Computed properties of Ca8AuBi5 (I-4)

The starting structure is a calculated one from the Alexandria database (agm006105517).

How was it computed?
r2SCAN: meta-GGA DFT (our DFT code), gave the structure
PBEsol: plane-wave DFT (our DFT code), relaxed for itself
MACE-MPA-0+D3(BJ): machine-learned potential, relaxed for itself

Computing times, on virtual CPUs of a shared AMD EPYC server
Method | k-points | One run
r2SCAN (our DFT code) | 4×4×4 | 1.8 min on 1 CPU
r2SCAN (VASP) | 4×4×4 | not given
PBEsol (our DFT code) | 4×4×4 | 62 s on 1 CPU
r2SCAN+SOC (our DFT code) | 4×4×4 | 84 s on 6 CPUs
HSE06 (our DFT code) | 2×2×2 | 55 s on 2 CPUs
MACE-MPA-0+D3(BJ) | n/a | under 1 s on 1 CPU
One run is the wall time to compute the 14-atom cell from scratch, at fixed geometry with those k-points, plus any analysis of its bands, orbitals and charges, which differs between methods. Semilocal runs correct the energies, forces and stresses of HSE06 (our DFT code) for a coarse k-mesh, and a single run's time leaves them out.

What does the calculation predict?
Property | Method and value
Formation energy (eV/atom) | r2SCAN gives −1.017, PBEsol gives −0.877, MACE-MPA-0+D3(BJ) gives −0.886
Bulk modulus (GPa) | PBEsol gives 37, MACE-MPA-0+D3(BJ) gives 42
Shear modulus (GPa) | PBEsol gives 18, MACE-MPA-0+D3(BJ) gives 17

What is known of its stability?
At 0 K, PBEsol finds no imaginary vibration at the zone centre.

Where are the atoms?
data_Ca8AuBi5
_symmetry_space_group_name_H-M 'I-4'
_symmetry_Int_Tables_number 82
_cell_length_a 9.585
_cell_length_b 9.585
_cell_length_c 9.605
_cell_angle_alpha 90
_cell_angle_beta 90
_cell_angle_gamma 90
loop_
_atom_site_label
_atom_site_fract_x
_atom_site_fract_y
_atom_site_fract_z
Ca1 0.0711 0.6732 0.047
Ca2 0.1813 0.077 0.3139
Au1 0 0 0
Bi1 0.5 0 0.25
Bi2 0.2492 0.3684 0.1331